Pb2TiBiO6 (Fm-3m)

Pb2TiBiO6 was derived from Sr2FeBiO6 (Fm-3m) by replacing Fe by Al, then replacing Al by Ti, then replacing Sr by Pb.

Structure relaxed by PBEsol in the program GPAW. Relaxed separately: the machine-learned potential SevenNet-0 and LDA (VASP).

Computing times, on virtual CPUs of a shared server
Method | k-points | One run
PBEsol (GPAW) | 7×7×7 | 3 min on 2 CPUs
LDA (VASP) | 7×7×7 | not given
r2SCAN (VASP) | 7×7×7 | not given
SevenNet-0 | n/a | under 1 s on 1 CPU
One run is the wall time to compute the 10-atom cell from scratch, at fixed geometry with those k-points, plus any analysis of its bands, orbitals and charges, which differs between methods.

A machine-learned potential finds that this structure, once disturbed, distorts and gains at least 92 meV per atom. The density of states is a broadened average over interpolated bands, and can be 20% or more from the value at the Fermi level itself.

The crystal is cubic (Fm-3m). Its primitive cell in POSCAR format:
Pb2TiBiO6
1.0
0 4.1163 4.1163
4.1163 0 4.1163
4.1163 4.1163 0
O Ti Pb Bi
6 1 2 1
Direct
0.7361 0.2639 0.2639
0.2639 0.7361 0.7361
0.2639 0.7361 0.2639
0.7361 0.2639 0.7361
0.2639 0.2639 0.7361
0.7361 0.7361 0.2639
0.5 0.5 0.5
0.25 0.25 0.25
0.75 0.75 0.75
0 0 0

Method | Formation energy (eV/atom) | Volume per atom (Å³) | Density of states at E_F (states/eV per atom)
PBEsol | −1.583 | 13.95 | 0.20
SevenNet-0 | −1.607 | 14.51 | n/a
LDA | −1.894 | 13.64 | 0.20

It has no band gap in PBEsol, and the states at the Fermi level are mainly O p and Bi s.

At 0 K, SevenNet-0 finds it unstable, with imaginary vibration at the zone centre (down to 177i cm⁻¹).